Relaxed structures: Cd2STe

One point defect at a time was put into Cd2STe: Te-on-Cd antisite (site 4 of 6); Te vacancy (site 2 of 3); Te interstitial. The perfect cell has 36 atoms. Its lattice was held, and the atoms relaxed.

Cd2STe (P3m1), relaxed in HSE06 (VASP):
{"group": "P3m1", "cell": {"a": 4.405, "c": 21.557}, "sites": [["Cd", "1b", "1/3", "2/3", 0.0086], ["Cd", "1b", "1/3", "2/3", 0.3083], ["Cd", "1b", "1/3", "2/3", 0.6745], ["Cd", "1c", "2/3", "1/3", 0.1584], ["Cd", "1c", "2/3", "1/3", 0.4915], ["Cd", "1c", "2/3", "1/3", 0.8584], ["S", "1b", "1/3", "2/3", 0.1901], ["S", "1b", "1/3", "2/3", 0.89], ["S", "1c", "2/3", "1/3", 0.0399], ["Te", "1b", "1/3", "2/3", 0.5434], ["Te", "1c", "2/3", "1/3", 0.3604], ["Te", "1c", "2/3", "1/3", 0.7264]]}

Cd2STe (P3m1), relaxed in PBEsol (VASP):
{"group": "P3m1", "cell": {"a": 4.357, "c": 21.367}, "sites": [["Cd", "1b", "1/3", "2/3", 0.009], ["Cd", "1b", "1/3", "2/3", 0.3075], ["Cd", "1b", "1/3", "2/3", 0.6744], ["Cd", "1c", "2/3", "1/3", 0.1584], ["Cd", "1c", "2/3", "1/3", 0.4909], ["Cd", "1c", "2/3", "1/3", 0.8595], ["S", "1b", "1/3", "2/3", 0.1895], ["S", "1b", "1/3", "2/3", 0.8901], ["S", "1c", "2/3", "1/3", 0.0396], ["Te", "1b", "1/3", "2/3", 0.5437], ["Te", "1c", "2/3", "1/3", 0.3604], ["Te", "1c", "2/3", "1/3", 0.727]]}

A neutral Te-on-Cd antisite (site 4 of 6) in Cd2STe (P3m1), 36-atom cell, relaxed in HSE06 (VASP):
36
Lattice="0 7.6295 0 -6.6073 3.8147 0 0 0 21.5574" pbc="T T T"
S -4.48 2.593 2.345
S -0.07 2.581 2.34
S -2.287 6.394 2.335
Cd -4.472 5.125 3.005
Cd -0.078 5.125 2.968
Cd -2.273 8.94 2.969
Te -4.699 5.248 5.824
Te -0.193 5.187 5.826
Te -2.39 8.973 5.824
Cd -4.585 2.699 6.829
Cd -2.447 6.406 6.882
Cd -0.322 2.71 7.05
Te -6.319 6.166 9.697
Te -4.254 10.03 9.69
Te -2.054 6.265 9.753
Cd -1.947 1.282 10.886
Cd -6.476 8.657 10.851
Te -3.601 4.571 11.39
Te -6.55 8.913 13.69
Te -2.167 8.873 13.717
Te -4.369 5.099 14.317
Cd -0.102 2.63 14.947
Cd -2.029 6.405 14.995
Cd -4.357 10.041 14.983
S -0.041 2.582 17.5
S -2.133 6.396 17.535
S -4.395 10.116 17.524
Cd -4.398 5.095 18.01
Cd -2.187 1.284 18.214
Cd -6.593 8.9 18.22
S -4.442 5.111 20.608
S -2.238 1.298 20.755
S -0.033 5.11 20.76
Cd -4.441 2.601 21.344
Cd -0.012 2.553 21.344
Cd -2.267 6.368 21.334

A neutral Te-on-Cd antisite (site 4 of 6) in Cd2STe (P3m1), 36-atom cell, relaxed in PBEsol (VASP):
36
Lattice="0 7.547 0 -6.5359 3.7735 0 0 0 21.3666" pbc="T T T"
S -0.06 2.536 2.333
S -2.248 6.316 2.282
S -4.42 10.096 2.37
Cd -4.393 5.076 2.985
Cd -0.088 5.052 2.95
Cd -2.225 8.811 2.972
Te -0.406 5.091 5.778
Te -4.706 5.236 5.773
Te -2.422 8.749 5.792
Cd -4.656 10.172 6.504
Cd -0.424 2.637 7.015
Cd -2.548 6.285 7.115
Te -4.276 9.742 9.296
Te -6.278 5.994 9.633
Te -2.256 6.241 9.949
Cd -6.473 8.581 10.572
Cd -2.052 1.553 10.916
Te -3.733 4.236 11.297
Te -6.351 8.879 13.443
Te -2.054 1.251 13.694
Te -4.188 5.136 14.116
Cd -4.243 2.471 14.848
Cd -6.522 6.477 14.78
Cd -1.826 6.315 14.889
S -6.498 6.357 17.315
S -4.301 2.508 17.363
S -2.05 6.341 17.4
Cd -4.295 5.069 17.874
Cd -2.102 1.311 18.019
Cd -6.453 8.822 18.074
S -4.366 5.058 20.439
S -2.182 1.301 20.547
S -6.526 8.834 20.592
Cd -2.206 6.315 21.114
Cd -4.352 2.577 21.192
Cd -6.52 6.303 21.167

A neutral Te-on-Cd antisite (site 4 of 6) in Cd2STe (P3m1), 36-atom cell, relaxed in r2SCAN (VASP):
36
Lattice="0 7.6281 0 -6.6061 3.814 0 0 0 21.518" pbc="T T T"
S -4.479 2.595 2.336
S -0.067 2.58 2.334
S -2.286 6.393 2.322
Cd -0.077 5.125 2.944
Cd -2.272 8.938 2.943
Cd -4.465 5.124 2.988
Te -0.226 5.198 5.807
Te -4.728 5.255 5.802
Te -2.422 8.968 5.804
Cd -4.612 2.707 6.81
Cd -2.483 6.406 6.888
Cd -0.362 2.72 7.027
Te -6.302 6.144 9.659
Te -4.264 10.032 9.664
Te -2.071 6.259 9.751
Cd -1.948 1.287 10.842
Cd -6.478 8.641 10.801
Te -3.615 4.561 11.44
Te -6.524 8.916 13.644
Te -2.149 8.863 13.679
Te -4.346 5.098 14.368
Cd -0.106 2.645 14.918
Cd -1.978 6.413 14.985
Cd -4.334 10.01 14.971
S -0.04 2.586 17.472
S -2.114 6.4 17.522
S -4.386 10.104 17.51
Cd -4.388 5.094 17.951
Cd -2.174 1.287 18.191
Cd -6.583 8.894 18.199
S -4.438 5.112 20.552
S -2.232 1.3 20.731
S -0.029 5.109 20.737
Cd -4.435 2.608 21.294
Cd -0.001 2.551 21.298
Cd -2.266 6.366 21.281

A neutral Te vacancy (site 2 of 3) in Cd2STe (P3m1), 36-atom cell, relaxed in HSE06 (VASP):
{"group": "P31m", "cell": {"a": 7.629, "c": 21.557}, "sites": [["Cd", "1a", 0, 0, 0.0078], ["Cd", "1a", 0, 0, 0.305], ["Cd", "1a", 0, 0, 0.7083], ["Cd", "2b", "1/3", "2/3", 0.0094], ["Cd", "2b", "1/3", "2/3", 0.3134], ["Cd", "2b", "1/3", "2/3", 0.6596], ["Cd", "3c", 0, 0.2449, 0.4962], ["Cd", "3c", 0, 0.336, 0.1598], ["Cd", "3c", 0, 0.338, 0.8574], ["S", "1a", 0, 0, 0.187], ["S", "1a", 0, 0, 0.8867], ["S", "2b", "1/3", "2/3", 0.1927], ["S", "2b", "1/3", "2/3", 0.8898], ["S", "3c", 0, 0.3332, 0.0397], ["Te", "2b", "1/3", "2/3", 0.5311], ["Te", "3c", 0, 0.3259, 0.3632], ["Te", "3c", 0, 0.3538, 0.7235]]}

A neutral Te vacancy (site 2 of 3) in Cd2STe (P3m1), 36-atom cell, relaxed in PBEsol (VASP):
{"group": "P31m", "cell": {"a": 7.547, "c": 21.367}, "sites": [["Cd", "1a", 0, 0, 0.008], ["Cd", "1a", 0, 0, 0.3042], ["Cd", "1a", 0, 0, 0.7084], ["Cd", "2b", "1/3", "2/3", 0.0094], ["Cd", "2b", "1/3", "2/3", 0.314], ["Cd", "2b", "1/3", "2/3", 0.6582], ["Cd", "3c", 0, 0.2392, 0.4969], ["Cd", "3c", 0, 0.3367, 0.1601], ["Cd", "3c", 0, 0.3375, 0.857], ["S", "1a", 0, 0, 0.1864], ["S", "1a", 0, 0, 0.8867], ["S", "2b", "1/3", "2/3", 0.1936], ["S", "2b", "1/3", "2/3", 0.8896], ["S", "3c", 0, 0.3335, 0.0399], ["Te", "2b", "1/3", "2/3", 0.5295], ["Te", "3c", 0, 0.3247, 0.3644], ["Te", "3c", 0, 0.3559, 0.7231]]}

A neutral Te vacancy (site 2 of 3) in Cd2STe (P3m1), 36-atom cell, relaxed in r2SCAN (VASP):
{"group": "P31m", "cell": {"a": 7.628, "c": 21.518}, "sites": [["Cd", "1a", 0, 0, 0.0081], ["Cd", "1a", 0, 0, 0.3045], ["Cd", "1a", 0, 0, 0.7081], ["Cd", "2b", "1/3", "2/3", 0.0097], ["Cd", "2b", "1/3", "2/3", 0.3136], ["Cd", "2b", "1/3", "2/3", 0.6592], ["Cd", "3c", 0, 0.6623, 0.8577], ["Cd", "3c", 0, 0.6637, 0.1598], ["Cd", "3c", 0, 0.7593, 0.4967], ["S", "1a", 0, 0, 0.1862], ["S", "1a", 0, 0, 0.8867], ["S", "2b", "1/3", "2/3", 0.1927], ["S", "2b", "1/3", "2/3", 0.8898], ["S", "3c", 0, 0.6667, 0.0395], ["Te", "2b", "1/3", "2/3", 0.5305], ["Te", "3c", 0, 0.646, 0.7234], ["Te", "3c", 0, 0.6745, 0.3635]]}

A neutral Te interstitial in Cd2STe (P3m1), 36-atom cell, relaxed in HSE06 (VASP):
37
Lattice="0 7.6295 0 -6.6073 3.8147 0 0 0 21.5574" pbc="T T T"
Te -3.129 6.612 2.131
S -0.17 2.58 2.233
S -4.388 2.551 2.252
Cd -5.091 4.746 3.231
Cd -6.064 8.559 3.277
Cd -2.268 1.79 3.383
S -1.167 6.664 3.485
Te -4.405 4.942 5.943
Te -2.101 1.416 6.137
Cd -1.996 6.281 6.11
Te -6.229 8.694 6.117
Cd -4.283 2.565 7.409
Cd -6.416 6.24 7.376
Te -2.202 6.33 9.471
Te -4.371 2.547 10.144
Te -6.564 6.304 10.116
Cd -0.162 5.158 10.889
Cd -2.179 8.653 10.948
Cd -4.175 5.189 11.018
Te -0.078 5.112 13.727
Te -4.379 5.112 13.821
Te -2.223 8.837 13.774
Cd -0.035 2.564 14.783
Cd -4.443 10.147 14.777
Cd -2.202 6.352 14.992
S -0.056 2.572 17.339
S -4.471 10.171 17.334
S -2.255 6.361 17.517
Cd -2.256 1.33 17.983
Cd -4.512 5.065 17.992
Cd -0.019 5.081 18.051
S -2.266 1.317 20.521
S -4.536 5.067 20.537
S -0.04 5.096 20.614
Cd -2.257 6.354 21.017
Cd -0.097 2.544 21.209
Cd -4.433 2.561 21.249

A neutral Te interstitial in Cd2STe (P3m1), 36-atom cell, relaxed in PBEsol (VASP):
37
Lattice="0 7.547 0 -6.5359 3.7735 0 0 0 21.3666" pbc="T T T"
Te -3.12 6.562 2.15
S -4.315 2.54 2.216
S -0.171 2.564 2.194
Cd -5.101 4.671 3.219
Cd -5.935 8.45 3.249
Cd -2.236 1.77 3.375
S -1.092 6.605 3.458
Te -4.337 4.874 5.887
Cd -1.94 6.201 6.001
Te -2.053 1.4 6.107
Te -6.116 8.582 6.063
Cd -6.306 6.157 7.346
Cd -4.216 2.541 7.382
Te -2.209 6.254 9.281
Te -4.341 2.524 10.094
Te -6.504 6.224 10.061
Cd -0.217 5.115 10.764
Cd -2.176 8.511 10.835
Cd -4.102 5.157 10.937
Te -0.107 5.063 13.576
Te -2.209 8.719 13.636
Te -4.328 5.063 13.708
Cd -0.052 2.541 14.636
Cd -4.41 10.025 14.625
Cd -2.178 6.282 14.906
S -0.065 2.552 17.174
S -4.435 10.062 17.165
S -2.239 6.296 17.402
Cd -2.242 1.327 17.813
Cd -4.477 5.01 17.82
Cd -0.023 5.028 17.899
S -2.243 1.309 20.336
S -4.487 5.02 20.351
S -0.045 5.053 20.444
Cd -2.246 6.299 20.86
Cd -4.386 2.54 21.048
Cd -0.094 2.525 21.004

A neutral Te interstitial in Cd2STe (P3m1), 36-atom cell, relaxed in r2SCAN (VASP):
37
Lattice="0 7.6281 0 -6.6061 3.814 0 0 0 21.518" pbc="T T T"
Te -3.139 6.604 2.124
S -4.366 2.561 2.241
S -0.185 2.596 2.218
Cd -5.141 4.733 3.217
Cd -6.029 8.557 3.265
Cd -2.266 1.796 3.403
S -1.133 6.683 3.443
Te -4.388 4.929 5.915
Cd -1.974 6.272 6.041
Te -6.209 8.677 6.108
Te -2.082 1.41 6.151
Cd -4.275 2.565 7.411
Cd -6.378 6.223 7.383
Te -2.217 6.321 9.409
Te -4.376 2.549 10.147
Te -6.564 6.294 10.121
Cd -0.185 5.162 10.853
Cd -2.186 8.625 10.921
Cd -4.156 5.197 11.018
Te -0.094 5.117 13.695
Te -4.378 5.116 13.818
Te -2.229 8.827 13.751
Cd -4.452 10.139 14.746
Cd -0.047 2.571 14.754
Cd -2.2 6.353 14.999
S -0.062 2.579 17.311
S -4.478 10.169 17.305
S -2.258 6.361 17.521
Cd -2.26 1.338 17.943
Cd -4.522 5.064 17.951
Cd -0.019 5.081 18.03
S -2.268 1.323 20.481
S -4.547 5.066 20.496
S -0.04 5.1 20.591
Cd -2.266 6.358 20.967
Cd -0.101 2.548 21.157
Cd -4.431 2.563 21.201
